Relaxed structures: Ba2Au4Sn3Sb

In Ba2Au4Sn3Sb, one Au atom in 12 (site 1 of 3) was replaced by Li, Ag or In. All runs used one cell of 30 atoms, in which the atoms and the lattice relaxed.

Ba2Au4Sn3Sb (C222), relaxed in r2SCAN:
{"group": "C222", "cell": {"a": 6.885, "b": 6.902, "c": 11.175}, "sites": [["Au", "2a", 0, 0, 0], ["Au", "2b", 0, 0.5, 0], ["Au", "4k", 0.25, 0.25, 0.3674], ["Ba", "4k", 0.25, 0.25, 0.7568], ["Sb", "2d", 0, 0, 0.5], ["Sn", "2c", 0, 0.5, 0.5], ["Sn", "4k", 0.25, 0.25, 0.1228]]}

Li substituting for Au (site 1 of 3) in Ba2Au4Sn3Sb (C222), 1 in 12, relaxed in PBEsol:
{"group": "C222", "cell": {"a": 6.794, "b": 20.261, "c": 11.215}, "sites": [["Au", "2b", 0, 0.5, 0], ["Au", "4g", 0, 0.1593, 0], ["Au", "4g", 0, 0.3333, 0], ["Au", "4k", 0.25, 0.25, 0.3615], ["Au", "8l", 0.2487, 0.4161, 0.6316], ["Ba", "4k", 0.25, 0.25, 0.758], ["Ba", "8l", 0.2495, 0.0839, 0.2464], ["Li", "2a", 0, 0, 0], ["Sb", "2d", 0, 0, 0.5], ["Sb", "4h", 0, 0.3319, 0.5], ["Sn", "2c", 0, 0.5, 0.5], ["Sn", "4h", 0, 0.1677, 0.5], ["Sn", "4k", 0.25, 0.25, 0.1187], ["Sn", "8l", 0.2409, 0.4163, 0.8725]]}

Li substituting for Au (site 1 of 3) in Ba2Au4Sn3Sb (C222), 1 in 12, relaxed in r2SCAN:
{"group": "C222", "cell": {"a": 6.876, "b": 20.491, "c": 11.315}, "sites": [["Au", "2b", 0, 0.5, 0], ["Au", "4g", 0, 0.1579, 0], ["Au", "4g", 0, 0.3329, 0], ["Au", "4k", 0.25, 0.25, 0.3606], ["Au", "8l", 0.2484, 0.4161, 0.6315], ["Ba", "4k", 0.25, 0.25, 0.7581], ["Ba", "8l", 0.2491, 0.0839, 0.2463], ["Li", "2a", 0, 0, 0], ["Sb", "2d", 0, 0, 0.5], ["Sb", "4h", 0, 0.3318, 0.5], ["Sn", "2c", 0, 0.5, 0.5], ["Sn", "4h", 0, 0.1678, 0.5], ["Sn", "4k", 0.25, 0.25, 0.1174], ["Sn", "8l", 0.2388, 0.4159, 0.873]]}

Li substituting for Au (site 1 of 3) in Ba2Au4Sn3Sb (C222), 1 in 12, relaxed in HSE06:
{"group": "C222", "cell": {"a": 6.838, "b": 20.383, "c": 11.413}, "sites": [["Au", "2b", 0, 0.5, 0], ["Au", "4g", 0, 0.1593, 0], ["Au", "4g", 0, 0.3326, 0], ["Au", "4k", 0.25, 0.25, 0.3608], ["Au", "8l", 0.2488, 0.4163, 0.6337], ["Ba", "4k", 0.25, 0.25, 0.7573], ["Ba", "8l", 0.2492, 0.0835, 0.2459], ["Li", "2a", 0, 0, 0], ["Sb", "2d", 0, 0, 0.5], ["Sb", "4h", 0, 0.3322, 0.5], ["Sn", "2c", 0, 0.5, 0.5], ["Sn", "4h", 0, 0.1675, 0.5], ["Sn", "4k", 0.25, 0.25, 0.1192], ["Sn", "8l", 0.2398, 0.4157, 0.8732]]}

Ag substituting for Au (site 1 of 3) in Ba2Au4Sn3Sb (C222), 1 in 12, relaxed in PBEsol:
{"group": "C222", "cell": {"a": 6.796, "b": 20.309, "c": 11.184}, "sites": [["Ag", "2a", 0, 0, 0], ["Au", "2b", 0, 0.5, 0], ["Au", "4g", 0, 0.1633, 0], ["Au", "4g", 0, 0.3337, 0], ["Au", "4k", 0.25, 0.25, 0.364], ["Au", "8l", 0.2496, 0.4164, 0.632], ["Ba", "4k", 0.25, 0.25, 0.7577], ["Ba", "8l", 0.2498, 0.0836, 0.2449], ["Sb", "2d", 0, 0, 0.5], ["Sb", "4h", 0, 0.3326, 0.5], ["Sn", "2c", 0, 0.5, 0.5], ["Sn", "4h", 0, 0.1673, 0.5], ["Sn", "4k", 0.25, 0.25, 0.1213], ["Sn", "8l", 0.2459, 0.4166, 0.8736]]}

Ag substituting for Au (site 1 of 3) in Ba2Au4Sn3Sb (C222), 1 in 12, relaxed in r2SCAN:
{"group": "C222", "cell": {"a": 6.882, "b": 20.568, "c": 11.261}, "sites": [["Ag", "2a", 0, 0, 0], ["Au", "2b", 0, 0.5, 0], ["Au", "4g", 0, 0.1624, 0], ["Au", "4g", 0, 0.3336, 0], ["Au", "4k", 0.25, 0.25, 0.3631], ["Au", "8l", 0.2493, 0.4163, 0.6316], ["Ba", "4k", 0.25, 0.25, 0.7581], ["Ba", "8l", 0.2494, 0.0837, 0.2449], ["Sb", "2d", 0, 0, 0.5], ["Sb", "4h", 0, 0.3324, 0.5], ["Sn", "2c", 0, 0.5, 0.5], ["Sn", "4h", 0, 0.1675, 0.5], ["Sn", "4k", 0.25, 0.25, 0.1196], ["Sn", "8l", 0.2442, 0.4163, 0.874]]}

Ag substituting for Au (site 1 of 3) in Ba2Au4Sn3Sb (C222), 1 in 12, relaxed in HSE06:
{"group": "C222", "cell": {"a": 6.822, "b": 20.384, "c": 11.438}, "sites": [["Ag", "2a", 0, 0, 0], ["Au", "2b", 0, 0.5, 0], ["Au", "4g", 0, 0.1631, 0], ["Au", "4g", 0, 0.333, 0], ["Au", "4k", 0.25, 0.25, 0.3619], ["Au", "8l", 0.2495, 0.4165, 0.6344], ["Ba", "4k", 0.25, 0.25, 0.7572], ["Ba", "8l", 0.2492, 0.0835, 0.2453], ["Sb", "2d", 0, 0, 0.5], ["Sb", "4h", 0, 0.3326, 0.5], ["Sn", "2c", 0, 0.5, 0.5], ["Sn", "4h", 0, 0.1673, 0.5], ["Sn", "4k", 0.25, 0.25, 0.1219], ["Sn", "8l", 0.2435, 0.4157, 0.8734]]}

In substituting for Au (site 1 of 3) in Ba2Au4Sn3Sb (C222), 1 in 12, relaxed in PBEsol:
{"group": "C222", "cell": {"a": 6.794, "b": 20.326, "c": 11.267}, "sites": [["Au", "2b", 0, 0.5, 0], ["Au", "4g", 0, 0.1631, 0], ["Au", "4g", 0, 0.3319, 0], ["Au", "4k", 0.25, 0.25, 0.3636], ["Au", "8l", 0.2495, 0.0835, 0.6292], ["Ba", "4k", 0.25, 0.25, 0.7567], ["Ba", "8l", 0.2483, 0.0836, 0.2479], ["In", "2a", 0, 0, 0], ["Sb", "2d", 0, 0, 0.5], ["Sb", "4h", 0, 0.3323, 0.5], ["Sn", "2c", 0, 0.5, 0.5], ["Sn", "4h", 0, 0.168, 0.5], ["Sn", "4k", 0.25, 0.25, 0.1229], ["Sn", "8l", 0.2368, 0.414, 0.868]]}

In substituting for Au (site 1 of 3) in Ba2Au4Sn3Sb (C222), 1 in 12, relaxed in r2SCAN:
{"group": "C222", "cell": {"a": 6.87, "b": 20.558, "c": 11.372}, "sites": [["Au", "2b", 0, 0.5, 0], ["Au", "4g", 0, 0.1629, 0], ["Au", "4g", 0, 0.3321, 0], ["Au", "4k", 0.25, 0.25, 0.3625], ["Au", "8l", 0.2497, 0.0835, 0.6293], ["Ba", "4k", 0.25, 0.25, 0.7571], ["Ba", "8l", 0.2488, 0.0838, 0.2479], ["In", "2a", 0, 0, 0], ["Sb", "2d", 0, 0, 0.5], ["Sb", "4h", 0, 0.3321, 0.5], ["Sn", "2c", 0, 0.5, 0.5], ["Sn", "4h", 0, 0.1681, 0.5], ["Sn", "4k", 0.25, 0.25, 0.1216], ["Sn", "8l", 0.2375, 0.4142, 0.8685]]}

In substituting for Au (site 1 of 3) in Ba2Au4Sn3Sb (C222), 1 in 12, relaxed in HSE06:
{"group": "C222", "cell": {"a": 6.824, "b": 20.434, "c": 11.489}, "sites": [["Au", "2b", 0, 0.5, 0], ["Au", "4g", 0, 0.1635, 0], ["Au", "4g", 0, 0.3326, 0], ["Au", "4k", 0.25, 0.25, 0.3614], ["Au", "8l", 0.2494, 0.0835, 0.6311], ["Ba", "4k", 0.25, 0.25, 0.7567], ["Ba", "8l", 0.2487, 0.0836, 0.2482], ["In", "2a", 0, 0, 0], ["Sb", "2d", 0, 0, 0.5], ["Sb", "4h", 0, 0.3323, 0.5], ["Sn", "2c", 0, 0.5, 0.5], ["Sn", "4h", 0, 0.1681, 0.5], ["Sn", "4k", 0.25, 0.25, 0.1225], ["Sn", "8l", 0.2381, 0.4141, 0.868]]}
